Monoclinic Pb4Si5C3 from first principles

Pb4Si5C3 was built from Sn4Si5C3 (Pm; itself made from Si by substitution) by replacing Sn by Pb.

The geometry is from r2SCAN (VASP, 520 eV cutoff) under symmetry constraints. Values from PBEsol (VASP) follow a separate relaxation.

Computing times, on virtual CPUs of a shared Intel Xeon server
Method | k-points | One run
r2SCAN (VASP) | 5×8×3 | not given
r2SCAN (GPAW) | 5×8×3 | 6.1 min on 8 CPUs
PBEsol (VASP) | 5×8×3 | not given
v2-sregTM (VASP) | 5×8×3 | not given
LAK (VASP) | 5×8×3 | not given
HSE06 (VASP) | 6×10×4 | not given
One run is the wall time to compute the 12-atom cell from scratch, at fixed geometry with those k-points, plus any analysis of its bands, orbitals and charges, which differs between methods. HSE06 (VASP) takes its exact exchange from every second k-point along each axis.

An atom moved by 1.1 Å as the cell relaxed, so its bonds may not be those that it was built with. The cell's proportions changed by 72% as it relaxed. A machine-learned potential finds that this structure, once disturbed, distorts and gains at least 285 meV per atom. The formation energy's elemental references include diamond-cubic C. The density of states is a broadened average over interpolated bands, and can be 20% or more from the value at the Fermi level itself.

The crystal is monoclinic (Pm). Its primitive cell in extended XYZ format, in Å:
12
Lattice="9.3653 0 0.4319 0 2.8941 0 0.5577 0 9.0121" pbc="T T T"
C 6.365 0 7.751
C 4.746 0 3.918
C 4.969 1.447 4.528
Si 7.994 0 6.949
Si 6.038 0 0.55
Si 7.768 1.447 1.376
Si 2.33 1.447 1.586
Si 4.227 0 2.099
Pb 4.605 1.447 6.926
Pb 1.005 1.447 8.083
Pb 7.682 1.447 4.243
Pb 1.529 0 4.15

At 0 K, the machine-learned potential PET-OMAD-S finds it unstable, with imaginary vibration in a supercell of 48 atoms (down to 128i cm⁻¹). In r2SCAN it is unstable against its elements.

Formation energy (eV/atom): r2SCAN gives 0.737, PBEsol gives 0.702
Volume per atom (Å³): r2SCAN gives 20.30, PBEsol gives 19.46
Density of states within 0.4 eV of E_F (states/eV per atom): r2SCAN gives 0.27, PBEsol gives 0.31

It has no band gap in r2SCAN, and the states at the Fermi level are mainly Pb p and Si p. It has none in HSE06 either. With 6×11×5 k-points in place of 5×8×3, r2SCAN gives a density of states within 0.4 eV of E_F of 0.35 states/eV per atom.